Relaxed structures: HfO2

Films of HfO2 with (100) faces were cut to different thicknesses. Each has the bulk's composition, and bare surfaces. The in-plane lattice was held at the bulk's, and all atoms relaxed.

The (100) surface of HfO2 (P42/nmc), 12.4 Å film, relaxed in PBEsol (VASP):
21
Lattice="3.5522 0 0 0 5.131 0 0 0 23.6566" pbc="T T F"
O 1.776 1.413 6.338
O 1.776 4.128 6.406
Hf 0 0.277 6.687
Hf 1.776 2.779 7.921
O 0 1.614 8.181
O 0 4.12 8.221
O 1.776 3.28 9.983
O 1.776 0.688 10.162
Hf 0 4.845 10.167
O 0 1.176 11.828
Hf 1.776 2.228 11.828
O 0 3.695 11.828
O 1.776 0.688 13.494
Hf 0 4.845 13.49
O 1.776 3.28 13.674
O 0 4.12 15.436
O 0 1.614 15.476
Hf 1.776 2.779 15.736
Hf 0 0.277 16.97
O 1.776 1.413 17.318
O 1.776 4.128 17.25

The (100) surface of HfO2 (P42/nmc), 16.0 Å film, relaxed in PBEsol (VASP):
27
Lattice="3.5522 0 0 0 5.131 0 0 0 27.2087" pbc="T T F"
O 1.776 1.564 6.298
O 1.776 4.286 6.37
Hf 0 0.43 6.665
Hf 1.776 2.931 7.865
O 0 1.794 8.123
O 0 4.286 8.21
O 1.776 3.352 9.961
O 1.776 0.747 10.143
Hf 0 4.882 10.208
Hf 1.776 2.243 11.738
O 0 3.702 11.824
O 0 1.173 11.86
O 1.776 0.617 13.604
O 1.776 3.185 13.604
Hf 0 4.761 13.604
O 0 1.173 15.349
O 0 3.702 15.385
Hf 1.776 2.243 15.471
Hf 0 4.882 17.001
O 1.776 0.747 17.066
O 1.776 3.352 17.248
O 0 4.286 18.998
O 0 1.794 19.086
Hf 1.776 2.931 19.344
Hf 0 0.43 20.544
O 1.776 4.286 20.839
O 1.776 1.564 20.91
